Orthorhombic BaSrZr2O6 from first principles

BaSrZr2O6 was derived from SrZrO3 (Pm-3m) by relaxing it anew from a structure of space group Pnma, then replacing 50% of the Sr by Ba in an ordered pattern.

Method
The geometry is from PBE (VASP, 520 eV cutoff) under symmetry constraints. Single-point runs followed with the hybrid HSE06 (Quantum ESPRESSO).

Computing times, on virtual CPUs of a shared server
Method | k-points | One run
PBE (VASP) | 3×3×4 | not given
r2SCAN (Quantum ESPRESSO) | 3×3×4 | 3.3 min on 16 CPUs
HSE06 (Quantum ESPRESSO) | 2×1×2 | 5.3 min on 16 CPUs
One run is the wall time to compute the 20-atom cell from scratch, at fixed geometry with those k-points, plus any analysis of its bands, orbitals and charges, which differs between methods.

Structure
The crystal is orthorhombic (Pmn21). Its primitive cell in POSCAR format:
BaSrZr2O6
1.0
5.9375 0 0
0 8.3553 0
0 0 5.9303
O Ba Sr Zr
12 2 2 4
Direct
0.2569 0.4733 0.2442
0.2431 0.5267 0.7442
0.7729 0.0333 0.2737
0.7271 0.9667 0.7737
0.7271 0.5333 0.7737
0.7729 0.4667 0.2737
0.2431 0.9733 0.7442
0.2569 0.0267 0.2442
0.996 0.25 0.9311
0.504 0.75 0.4311
0.4882 0.25 0.5437
0.0118 0.75 0.0437
0.5046 0.25 0.0006
0.9954 0.75 0.5006
0.0217 0.25 0.4908
0.4783 0.75 0.9908
0.9977 0.0003 0.999
0.5023 0.9997 0.499
0.5023 0.5003 0.499
0.9977 0.4997 0.999

Stability
At 0 K, the machine-learned potential SevenNet-l3i5 finds no imaginary vibration in a supercell of 80 atoms. Its PBE energy of mixing from SrZrO3 and BaZrO3 in the Pnma structure is +13 meV/atom.

Properties
Property | Method and value
Band gap (eV) | PBE gives 3.50, HSE06 gives 4.92
Formation energy (eV/atom) | PBE gives −3.295
Volume per atom (Å³) | PBE gives 14.71

In PBE the gap is direct in this ordered cell; the valence edge is mainly O p; the conduction edge is mainly Zr d.

Experiment
A sample of this composition has been made, with a cell that fits Imma (Rout, 2006).